Relaxed structures: HfSiO4

Biaxial strain was applied to HfSiO4 in the (010) plane. Positive strain is tensile. Indices refer to the conventional cell of the ordered crystal (Cmmm). The atoms and the rest of the lattice relaxed, so that the only stress is the imposed one.

HfSiO4 (Cmmm), -2.4% biaxial strain in the (010) plane, relaxed in HSE06 (VASP):
{"group": "Cmmm", "cell": {"a": 6.145, "b": 6.518, "c": 2.875}, "sites": [["Hf", "2c", 0, 0.5, 0.5], ["O", "4g", 0.2226, 0.5, 0], ["O", "4j", 0, 0.179, 0.5], ["Si", "2a", 0, 0, 0]]}

HfSiO4 (Cmmm), -2.4% biaxial strain in the (010) plane, relaxed in PBEsol (Quantum ESPRESSO):
{"group": "Cmmm", "cell": {"a": 6.181, "b": 6.541, "c": 2.882}, "sites": [["Hf", "2c", 0, 0.5, 0.5], ["O", "4g", 0.2229, 0.5, 0], ["O", "4j", 0, 0.1793, 0.5], ["Si", "2a", 0, 0, 0]]}

HfSiO4 (Cmmm), -2.4% biaxial strain in the (010) plane, relaxed in r2SCAN (VASP):
{"group": "Cmmm", "cell": {"a": 6.157, "b": 6.527, "c": 2.878}, "sites": [["Hf", "2c", 0, 0.5, 0.5], ["O", "4g", 0.2228, 0.5, 0], ["O", "4j", 0, 0.1794, 0.5], ["Si", "2a", 0, 0, 0]]}

HfSiO4 (Cmmm), -1.2% biaxial strain in the (010) plane, relaxed in HSE06 (VASP):
{"group": "Cmmm", "cell": {"a": 6.22, "b": 6.505, "c": 2.91}, "sites": [["Hf", "2c", 0, 0.5, 0.5], ["O", "4g", 0.2219, 0.5, 0], ["O", "4j", 0, 0.1786, 0.5], ["Si", "2a", 0, 0, 0]]}

HfSiO4 (Cmmm), -1.2% biaxial strain in the (010) plane, relaxed in PBEsol (Quantum ESPRESSO):
{"group": "Cmmm", "cell": {"a": 6.257, "b": 6.527, "c": 2.917}, "sites": [["Hf", "2c", 0, 0.5, 0.5], ["O", "4g", 0.2221, 0.5, 0], ["O", "4j", 0, 0.1789, 0.5], ["Si", "2a", 0, 0, 0]]}

HfSiO4 (Cmmm), -1.2% biaxial strain in the (010) plane, relaxed in r2SCAN (VASP):
{"group": "Cmmm", "cell": {"a": 6.233, "b": 6.513, "c": 2.913}, "sites": [["Hf", "2c", 0, 0.5, 0.5], ["O", "4g", 0.2221, 0.5, 0], ["O", "4j", 0, 0.179, 0.5], ["Si", "2a", 0, 0, 0]]}

HfSiO4 (Cmmm), +1.2% biaxial strain in the (010) plane, relaxed in HSE06 (VASP):
{"group": "Cmmm", "cell": {"a": 6.371, "b": 6.48, "c": 2.981}, "sites": [["Hf", "2c", 0, 0.5, 0.5], ["O", "4g", 0.2204, 0.5, 0], ["O", "4j", 0, 0.1779, 0.5], ["Si", "2a", 0, 0, 0]]}

HfSiO4 (Cmmm), +1.2% biaxial strain in the (010) plane, relaxed in PBEsol (Quantum ESPRESSO):
{"group": "Cmmm", "cell": {"a": 6.409, "b": 6.504, "c": 2.988}, "sites": [["Hf", "2c", 0, 0.5, 0.5], ["O", "4g", 0.2205, 0.5, 0], ["O", "4j", 0, 0.1782, 0.5], ["Si", "2a", 0, 0, 0]]}

HfSiO4 (Cmmm), +1.2% biaxial strain in the (010) plane, relaxed in r2SCAN (VASP):
{"group": "Cmmm", "cell": {"a": 6.385, "b": 6.488, "c": 2.984}, "sites": [["Hf", "2c", 0, 0.5, 0.5], ["O", "4g", 0.2206, 0.5, 0], ["O", "4j", 0, 0.1784, 0.5], ["Si", "2a", 0, 0, 0]]}

HfSiO4 (Cmmm), +2.4% biaxial strain in the (010) plane, relaxed in HSE06 (VASP):
{"group": "Cmmm", "cell": {"a": 6.447, "b": 6.469, "c": 3.016}, "sites": [["Hf", "2c", 0, 0.5, 0.5], ["O", "4g", 0.2197, 0.5, 0], ["O", "4j", 0, 0.1778, 0.5], ["Si", "2a", 0, 0, 0]]}

HfSiO4 (Cmmm), +2.4% biaxial strain in the (010) plane, relaxed in PBEsol (Quantum ESPRESSO):
{"group": "Cmmm", "cell": {"a": 6.485, "b": 6.494, "c": 3.024}, "sites": [["Hf", "2c", 0, 0.5, 0.5], ["O", "4g", 0.2196, 0.5, 0], ["O", "4j", 0, 0.178, 0.5], ["Si", "2a", 0, 0, 0]]}

HfSiO4 (Cmmm), +2.4% biaxial strain in the (010) plane, relaxed in r2SCAN (VASP):
{"group": "Cmmm", "cell": {"a": 6.46, "b": 6.477, "c": 3.02}, "sites": [["Hf", "2c", 0, 0.5, 0.5], ["O", "4g", 0.2198, 0.5, 0], ["O", "4j", 0, 0.1782, 0.5], ["Si", "2a", 0, 0, 0]]}

HfSiO4 (Cmmm), +2.4% biaxial strain in the (010) plane, other dimensions held, relaxed in HSE06 (VASP):
{"group": "Cmmm", "cell": {"a": 6.447, "b": 6.492, "c": 3.016}, "sites": [["Hf", "2c", 0, 0.5, 0.5], ["O", "4g", 0.2195, 0.5, 0], ["O", "4j", 0, 0.1777, 0.5], ["Si", "2a", 0, 0, 0]]}

HfSiO4 (Cmmm), +2.4% biaxial strain in the (010) plane, other dimensions held, relaxed in PBEsol (Quantum ESPRESSO):
{"group": "Cmmm", "cell": {"a": 6.485, "b": 6.515, "c": 3.024}, "sites": [["Hf", "2c", 0, 0.5, 0.5], ["O", "4g", 0.2195, 0.5, 0], ["O", "4j", 0, 0.178, 0.5], ["Si", "2a", 0, 0, 0]]}

HfSiO4 (Cmmm), +2.4% biaxial strain in the (010) plane, other dimensions held, relaxed in r2SCAN (VASP):
{"group": "Cmmm", "cell": {"a": 6.46, "b": 6.5, "c": 3.02}, "sites": [["Hf", "2c", 0, 0.5, 0.5], ["O", "4g", 0.2197, 0.5, 0], ["O", "4j", 0, 0.1782, 0.5], ["Si", "2a", 0, 0, 0]]}
